Relaxed structures: NiPtF6

One point defect at a time was put into NiPtF6: Ni vacancy; Cu interstitial. The perfect cell has 32 atoms. Its lattice was held, and the atoms relaxed.

A neutral Ni vacancy in NiPtF6 (R-3), 32-atom cell, spin-polarized, relaxed in PBEsol (VASP):
{"group": "R-3", "cell": {"a": 9.835, "c": 13.577}, "sites": [["F", "18f", 0.001, 0.6767, 0.75], ["F", "18f", 0.0015, 0.175, 0.7497], ["F", "18f", 0.0083, 0.1664, 0.4166], ["F", "18f", 0.0106, 0.8356, 0.9141], ["Ni", "9e", 0, 0.5, 0], ["Pt", "3b", 0, 0, 0.5], ["Pt", "9d", 0, 0.5, 0.5]]}

A neutral Cu interstitial in NiPtF6 (R-3), 32-atom cell, spin-polarized, relaxed in PBEsol (VASP):
{"group": "R3", "cell": {"a": 9.835, "c": 13.577}, "sites": [["Cu", "3a", 0, 0, 0.7096], ["F", "9b", 0.0013, 0.8365, 0.2531], ["F", "9b", 0.0017, 0.6619, 0.42], ["F", "9b", 0.0019, 0.1637, 0.4184], ["F", "9b", 0.0063, 0.3264, 0.2546], ["F", "9b", 0.0121, 0.8418, 0.9183], ["F", "9b", 0.1516, 0.4762, 0.423], ["F", "9b", 0.1614, 0.0007, 0.0857], ["F", "9b", 0.1649, 0.1608, 0.5911], ["Ni", "3a", 0, 0, 0.0015], ["Ni", "9b", 0.0127, 0.5115, 0.0031], ["Pt", "3a", 0, 0, 0.5017], ["Pt", "9b", 0.1678, 0.3421, 0.8377]]}
